Relaxed structures: RbAuO2

Biaxial strain was applied to RbAuO2 in the (001) plane. Positive strain is tensile. The atoms and the rest of the lattice relaxed, so that the only stress is the imposed one.

RbAuO2 (Cmcm), +0.8% biaxial strain in the (001) plane, relaxed in PBEsol (Quantum ESPRESSO):
{"group": "Cmcm", "cell": {"a": 4.764, "b": 12.191, "c": 6.017}, "sites": [["Au", "4c", 0, 0.0023, 0.25], ["O", "8f", 0, 0.1092, 0.5045], ["Rb", "4c", 0, 0.3021, 0.25]]}

RbAuO2 (Cmcm), +1.6% biaxial strain in the (001) plane, relaxed in PBEsol (Quantum ESPRESSO):
{"group": "Cmcm", "cell": {"a": 4.802, "b": 12.288, "c": 6.006}, "sites": [["Au", "4c", 0, 0.0022, 0.25], ["O", "8f", 0, 0.1086, 0.5042], ["Rb", "4c", 0, 0.3023, 0.25]]}

RbAuO2 (Cmcm), +2.4% biaxial strain in the (001) plane, relaxed in PBEsol (Quantum ESPRESSO):
{"group": "Cmcm", "cell": {"a": 4.84, "b": 12.384, "c": 5.995}, "sites": [["Au", "4c", 0, 0.002, 0.75], ["O", "8f", 0, 0.1081, 0.004], ["Rb", "4c", 0, 0.3026, 0.75]]}

RbAuO2 (Cmcm), +2.4% biaxial strain in the (001) plane, other dimensions held, relaxed in PBEsol (Quantum ESPRESSO):
{"group": "Cmcm", "cell": {"a": 4.84, "b": 12.384, "c": 6.03}, "sites": [["Au", "4c", 0, 0.002, 0.75], ["O", "8f", 0, 0.1076, 0.004], ["Rb", "4c", 0, 0.3023, 0.75]]}
